Relaxed structures: SnSiGe2

In SnSiGe2, one Sn atom in 8 was replaced by Ga or In. All runs used one cell of 32 atoms, in which the atoms and the lattice relaxed.

Ga substituting for Sn in SnSiGe2 (P-4m2), 1 in 8, relaxed in PBEsol (GPAW):
{"group": "I-42m", "cell": {"a": 11.554, "c": 11.679}, "sites": [["Ga", "2a", 0, 0, 0], ["Ge", "8i", 0.1176, 0.1176, 0.1303], ["Ge", "8i", 0.1257, 0.1257, 0.6374], ["Ge", "16j", 0.1255, 0.3742, 0.3625], ["Si", "16j", 0.0013, 0.2482, 0.248], ["Sn", "2b", 0, 0, 0.5], ["Sn", "4c", 0, 0.5, 0], ["Sn", "8i", 0.2478, 0.2478, 0.0016]]}

In substituting for Sn in SnSiGe2 (P-4m2), 1 in 8, relaxed in PBEsol (GPAW):
{"group": "I-42m", "cell": {"a": 11.589, "c": 11.752}, "sites": [["Ge", "8i", 0.1227, 0.1227, 0.1374], ["Ge", "8i", 0.1253, 0.1253, 0.6367], ["Ge", "16j", 0.1243, 0.374, 0.8636], ["In", "2a", 0, 0, 0], ["Si", "16j", 0.0014, 0.25, 0.2506], ["Sn", "2b", 0, 0, 0.5], ["Sn", "4c", 0, 0.5, 0], ["Sn", "8i", 0.2485, 0.2485, 0.0013]]}
